Relaxed structures: HfPt6Cu

One point defect at a time was put into HfPt6Cu: Pt-on-Cu antisite; Cu-on-Pt antisite (next to 4 Hf and 8 Pt). The perfect cell has 32 atoms. Its lattice was held, and the atoms relaxed.

HfPt6Cu (P4/mmm), relaxed in r2SCAN+SOC:
{"group": "P4/mmm", "cell": {"a": 3.947, "c": 7.816}, "sites": [["Cu", "1b", 0, 0, 0.5], ["Hf", "1a", 0, 0, 0], ["Pt", "1c", 0.5, 0.5, 0], ["Pt", "1d", 0.5, 0.5, 0.5], ["Pt", "4i", 0, 0.5, 0.2559]]}

A neutral Pt-on-Cu antisite in HfPt6Cu (P4/mmm), 32-atom cell, relaxed in r2SCAN:
{"group": "I4/mmm", "cell": {"a": 7.9, "c": 15.646}, "sites": [["Cu", "2b", 0, 0, 0.5], ["Cu", "4c", 0, 0.5, 0], ["Hf", "4d", 0, 0.5, 0.25], ["Hf", "4e", 0, 0, 0.2503], ["Pt", "2a", 0, 0, 0], ["Pt", "8f", 0.25, 0.25, 0.25], ["Pt", "8h", 0.2484, 0.2484, 0], ["Pt", "16n", 0, 0.2484, 0.3779], ["Pt", "16n", 0, 0.2534, 0.1242]]}

A neutral Pt-on-Cu antisite in HfPt6Cu (P4/mmm), 32-atom cell, relaxed in PBEsol:
{"group": "I4/mmm", "cell": {"a": 7.853, "c": 15.566}, "sites": [["Cu", "2b", 0, 0, 0.5], ["Cu", "4c", 0, 0.5, 0], ["Hf", "4d", 0, 0.5, 0.25], ["Hf", "4e", 0, 0, 0.2503], ["Pt", "2a", 0, 0, 0], ["Pt", "8f", 0.25, 0.25, 0.25], ["Pt", "8h", 0.2487, 0.2487, 0], ["Pt", "16n", 0, 0.2487, 0.378], ["Pt", "16n", 0, 0.2532, 0.1239]]}

A neutral Pt-on-Cu antisite in HfPt6Cu (P4/mmm), 32-atom cell, relaxed in r2SCAN+SOC:
{"group": "I4/mmm", "cell": {"a": 7.894, "c": 15.633}, "sites": [["Cu", "2b", 0, 0, 0.5], ["Cu", "4c", 0, 0.5, 0], ["Hf", "4d", 0, 0.5, 0.25], ["Hf", "4e", 0, 0, 0.2503], ["Pt", "2a", 0, 0, 0], ["Pt", "8f", 0.25, 0.25, 0.25], ["Pt", "8h", 0.2489, 0.2489, 0], ["Pt", "16n", 0, 0.2486, 0.3779], ["Pt", "16n", 0, 0.2531, 0.1239]]}

A neutral Cu-on-Pt antisite (next to 4 Hf and 8 Pt) in HfPt6Cu (P4/mmm), 32-atom cell, relaxed in r2SCAN:
{"group": "I4/mmm", "cell": {"a": 7.9, "c": 15.646}, "sites": [["Cu", "2a", 0, 0, 0], ["Cu", "8f", 0.25, 0.25, 0.25], ["Hf", "8h", 0.2495, 0.2495, 0.5], ["Pt", "2b", 0, 0, 0.5], ["Pt", "4c", 0, 0.5, 0], ["Pt", "4d", 0, 0.5, 0.25], ["Pt", "4e", 0, 0, 0.2498], ["Pt", "16n", 0, 0.2464, 0.1256], ["Pt", "16n", 0, 0.2513, 0.372]]}

A neutral Cu-on-Pt antisite (next to 4 Hf and 8 Pt) in HfPt6Cu (P4/mmm), 32-atom cell, relaxed in PBEsol:
{"group": "I4/mmm", "cell": {"a": 7.853, "c": 15.566}, "sites": [["Cu", "2b", 0, 0, 0.5], ["Cu", "8f", 0.25, 0.25, 0.25], ["Hf", "8h", 0.2499, 0.2499, 0], ["Pt", "2a", 0, 0, 0], ["Pt", "4c", 0, 0.5, 0], ["Pt", "4d", 0, 0.5, 0.25], ["Pt", "4e", 0, 0, 0.2502], ["Pt", "16n", 0, 0.2467, 0.3739], ["Pt", "16n", 0, 0.2511, 0.128]]}

A neutral Cu-on-Pt antisite (next to 4 Hf and 8 Pt) in HfPt6Cu (P4/mmm), 32-atom cell, relaxed in r2SCAN+SOC:
{"group": "I4/mmm", "cell": {"a": 7.894, "c": 15.633}, "sites": [["Cu", "2a", 0, 0, 0], ["Cu", "8f", 0.25, 0.25, 0.25], ["Hf", "8h", 0.2495, 0.2495, 0.5], ["Pt", "2b", 0, 0, 0.5], ["Pt", "4c", 0, 0.5, 0], ["Pt", "4d", 0, 0.5, 0.25], ["Pt", "4e", 0, 0, 0.2497], ["Pt", "16n", 0, 0.2465, 0.1258], ["Pt", "16n", 0, 0.2512, 0.3719]]}
